Computed properties of MoWNi6 (P4/mmm)

This crystal was modelled from MoPt3 (P4/mmm) by replacing Pt by Ni, then making a 1 + 1 superlattice of Mo and W (001) planes.

Method
VASP relaxed the cell in PBEsol, with PBE PAW potentials (Ni, Mo_sv, W_sv), a 450 eV cutoff, Gaussian smearing of 0.1 eV. A copy was also relaxed with the machine-learned potential MACE-MPA-0 and r2SCAN (GPAW).

Computing times, on virtual CPUs of a shared Intel Xeon server
Method | k-points | One run
PBEsol (VASP) | 15×15×3 | not given
r2SCAN (GPAW) | 15×15×3 | 3.3 min on 8 CPUs
OFR2 (VASP) | 15×15×3 | not given
MACE-MPA-0 | n/a | under 1 s on 1 CPU
One run is the wall time to compute the 8-atom cell from scratch, at fixed geometry with those k-points, plus any analysis of its bands, orbitals and charges, which differs between methods.

The properties listed below are for a state with no moment on Ni. The density of states is a broadened average over interpolated bands, and can be 20% or more from the value at the Fermi level itself.

Structure
The crystal is tetragonal (P4/mmm). Its primitive cell in extended XYZ format, in Å:
8
Lattice="2.5829 0 0 0 2.5829 0 0 0 13.9719" pbc="T T T"
W 0 0 0
Mo 0 0 6.986
Ni 0 0 3.5
Ni 0 0 10.472
Ni 1.291 1.291 1.855
Ni 1.291 1.291 8.838
Ni 1.291 1.291 5.134
Ni 1.291 1.291 12.117

Properties
Method | Formation energy (eV/atom) | Volume per atom (Å³) | Bulk modulus (GPa) | Density of states within 0.4 eV of E_F (states/eV per atom)
PBEsol | 0.021 | 11.65 | n/a | 1.53
MACE-MPA-0 | 0.028 | 12.14 | 214 | n/a
r2SCAN | 0.092 | 11.79 | n/a | 1.47

It has no band gap in PBEsol, and the states at the Fermi level are mainly Ni d. The force field EAM has no result, as it relaxes the crystal to another structure.

Stability
At 0 K, MACE-MPA-0 finds no imaginary vibration at the zone centre. In PBEsol it is unstable against its elements.